Relaxed structures: MgZnTe2

Biaxial strain was applied to MgZnTe2 in the (11-20) plane. Positive strain is tensile. The atoms and the rest of the lattice relaxed, so that the only stress is the imposed one.

MgZnTe2 (P3m1), relaxed in RPBE (GPAW):
{"group": "P3m1", "cell": {"a": 4.528, "c": 7.457}, "sites": [["Mg", "1b", "1/3", "2/3", 0.0006], ["Te", "1b", "1/3", "2/3", 0.384], ["Te", "1c", "2/3", "1/3", 0.8647], ["Zn", "1c", "2/3", "1/3", 0.5008]]}

MgZnTe2 (P3m1), relaxed in LAK (VASP):
{"group": "P3m1", "cell": {"a": 4.496, "c": 7.424}, "sites": [["Mg", "1b", "1/3", "2/3", 0.0008], ["Te", "1b", "1/3", "2/3", 0.3828], ["Te", "1c", "2/3", "1/3", 0.8652], ["Zn", "1c", "2/3", "1/3", 0.5011]]}

MgZnTe2 (P3m1), relaxed in revPBE (SIESTA):
{"group": "P3m1", "cell": {"a": 4.521, "c": 7.423}, "sites": [["Mg", "1b", "1/3", "2/3", 0.0017], ["Te", "1b", "1/3", "2/3", 0.3861], ["Te", "1c", "2/3", "1/3", 0.8636], ["Zn", "1c", "2/3", "1/3", 0.4985]]}

MgZnTe2 (P3m1), +1.5% biaxial strain in the (11-20) plane, relaxed in PBEsol (VASP):
{"group": "Cm", "cell": {"a": 7.736, "b": 4.344, "c": 7.412, "beta": 90.0}, "sites": [["Mg", "2a", 0.1671, 0.5, 0.9965], ["Te", "2a", 0.1629, 0.5, 0.6148], ["Te", "2a", 0.3377, 0, 0.1403], ["Zn", "2a", 0.3322, 0, 0.4984]]}

MgZnTe2 (P3m1), +1.5% biaxial strain in the (11-20) plane, relaxed in RPBE (GPAW):
{"group": "Cm", "cell": {"a": 7.96, "b": 4.477, "c": 7.569, "beta": 90.0}, "sites": [["Mg", "2a", 0.1671, 0.5, 0.9988], ["Te", "2a", 0.1636, 0.5, 0.6167], ["Te", "2a", 0.3371, 0, 0.1364], ["Zn", "2a", 0.3322, 0, 0.4981]]}

MgZnTe2 (P3m1), +1.5% biaxial strain in the (11-20) plane, relaxed in LAK (VASP):
{"group": "Cm", "cell": {"a": 7.903, "b": 4.444, "c": 7.535, "beta": 90.0}, "sites": [["Mg", "2a", 0.1671, 0.5, 0.9981], ["Te", "2a", 0.1634, 0.5, 0.6175], ["Te", "2a", 0.3373, 0, 0.1358], ["Zn", "2a", 0.3322, 0, 0.4986]]}

MgZnTe2 (P3m1), +1.5% biaxial strain in the (11-20) plane, relaxed in revPBE (SIESTA):
{"group": "Cm", "cell": {"a": 7.948, "b": 4.464, "c": 7.534, "beta": 90.0}, "sites": [["Mg", "2a", 0.1676, 0.5, 0.9975], ["Te", "2a", 0.1627, 0.5, 0.6148], ["Te", "2a", 0.3379, 0, 0.1376], ["Zn", "2a", 0.3318, 0, 0.5002]]}

MgZnTe2 (P3m1), +3% biaxial strain in the (11-20) plane, relaxed in PBEsol (VASP):
{"group": "Cm", "cell": {"a": 7.85, "b": 4.296, "c": 7.521, "beta": 90.0}, "sites": [["Mg", "2a", 0.1669, 0.5, 0.9961], ["Te", "2a", 0.1605, 0.5, 0.6153], ["Te", "2a", 0.3408, 0, 0.1414], ["Zn", "2a", 0.3319, 0, 0.4972]]}

MgZnTe2 (P3m1), +3% biaxial strain in the (11-20) plane, relaxed in RPBE (GPAW):
{"group": "Cm", "cell": {"a": 8.077, "b": 4.435, "c": 7.681, "beta": 90.0}, "sites": [["Mg", "2a", 0.1672, 0.5, 0.9985], ["Te", "2a", 0.1615, 0.5, 0.6172], ["Te", "2a", 0.34, 0, 0.1371], ["Zn", "2a", 0.3313, 0, 0.4972]]}

MgZnTe2 (P3m1), +3% biaxial strain in the (11-20) plane, relaxed in LAK (VASP):
{"group": "Cm", "cell": {"a": 8.02, "b": 4.4, "c": 7.646, "beta": 90.0}, "sites": [["Mg", "2a", 0.165, 0.5, 0.9977], ["Te", "2a", 0.1627, 0.5, 0.6179], ["Te", "2a", 0.3382, 0, 0.1367], ["Zn", "2a", 0.3341, 0, 0.4977]]}

MgZnTe2 (P3m1), +3% biaxial strain in the (11-20) plane, relaxed in revPBE (SIESTA):
{"group": "Cm", "cell": {"a": 8.065, "b": 4.416, "c": 7.645, "beta": 90.0}, "sites": [["Mg", "2a", 0.1677, 0.5, 0.9969], ["Te", "2a", 0.1602, 0.5, 0.6154], ["Te", "2a", 0.3409, 0, 0.1388], ["Zn", "2a", 0.3311, 0, 0.499]]}

MgZnTe2 (P3m1), +4.5% biaxial strain in the (11-20) plane, relaxed in PBEsol (VASP):
{"group": "Cm", "cell": {"a": 7.965, "b": 4.256, "c": 7.631, "beta": 90.0}, "sites": [["Mg", "2a", 0.1665, 0.5, 0.9961], ["Te", "2a", 0.1587, 0.5, 0.6156], ["Te", "2a", 0.3431, 0, 0.1423], ["Zn", "2a", 0.3317, 0, 0.496]]}

MgZnTe2 (P3m1), +4.5% biaxial strain in the (11-20) plane, relaxed in RPBE (GPAW):
{"group": "Cm", "cell": {"a": 8.195, "b": 4.399, "c": 7.793, "beta": 90.0}, "sites": [["Mg", "2a", 0.1674, 0.5, 0.9985], ["Te", "2a", 0.16, 0.5, 0.6175], ["Te", "2a", 0.3423, 0, 0.1376], ["Zn", "2a", 0.3303, 0, 0.4964]]}

MgZnTe2 (P3m1), +4.5% biaxial strain in the (11-20) plane, relaxed in LAK (VASP):
{"group": "Cm", "cell": {"a": 8.137, "b": 4.361, "c": 7.758, "beta": 90.0}, "sites": [["Mg", "2a", 0.1665, 0.5, 0.9978], ["Te", "2a", 0.1601, 0.5, 0.6182], ["Te", "2a", 0.3418, 0, 0.1372], ["Zn", "2a", 0.3316, 0, 0.4968]]}

MgZnTe2 (P3m1), +4.5% biaxial strain in the (11-20) plane, relaxed in revPBE (SIESTA):
{"group": "Cm", "cell": {"a": 8.183, "b": 4.379, "c": 7.757, "beta": 90.0}, "sites": [["Mg", "2a", 0.1676, 0.5, 0.9968], ["Te", "2a", 0.1585, 0.5, 0.6157], ["Te", "2a", 0.3432, 0, 0.1396], ["Zn", "2a", 0.3307, 0, 0.498]]}

MgZnTe2 (P3m1), +4.5% biaxial strain in the (11-20) plane, other dimensions held, relaxed in PBEsol (VASP):
{"group": "Cm", "cell": {"a": 7.965, "b": 4.4, "c": 7.631, "beta": 90.0}, "sites": [["Mg", "2a", 0.167, 0.5, 0.9981], ["Te", "2a", 0.1623, 0.5, 0.6145], ["Te", "2a", 0.3391, 0, 0.1405], ["Zn", "2a", 0.3316, 0, 0.4969]]}

MgZnTe2 (P3m1), +4.5% biaxial strain in the (11-20) plane, other dimensions held, relaxed in RPBE (GPAW):
{"group": "Cm", "cell": {"a": 8.195, "b": 4.528, "c": 7.793, "beta": 90.0}, "sites": [["Mg", "2a", 0.1675, 0.5, 0], ["Te", "2a", 0.1629, 0.5, 0.6168], ["Te", "2a", 0.3389, 0, 0.1361], ["Zn", "2a", 0.3307, 0, 0.4971]]}

MgZnTe2 (P3m1), +4.5% biaxial strain in the (11-20) plane, other dimensions held, relaxed in LAK (VASP):
{"group": "Cm", "cell": {"a": 8.137, "b": 4.495, "c": 7.758, "beta": 90.0}, "sites": [["Mg", "2a", 0.1661, 0.5, 0.9993], ["Te", "2a", 0.1635, 0.5, 0.6173], ["Te", "2a", 0.3377, 0, 0.1357], ["Zn", "2a", 0.3327, 0, 0.4978]]}

MgZnTe2 (P3m1), +4.5% biaxial strain in the (11-20) plane, other dimensions held, relaxed in revPBE (SIESTA):
{"group": "Cm", "cell": {"a": 8.183, "b": 4.521, "c": 7.757, "beta": 90.0}, "sites": [["Mg", "2a", 0.1676, 0.5, 0.9986], ["Te", "2a", 0.1621, 0.5, 0.6146], ["Te", "2a", 0.3392, 0, 0.138], ["Zn", "2a", 0.3311, 0, 0.4988]]}
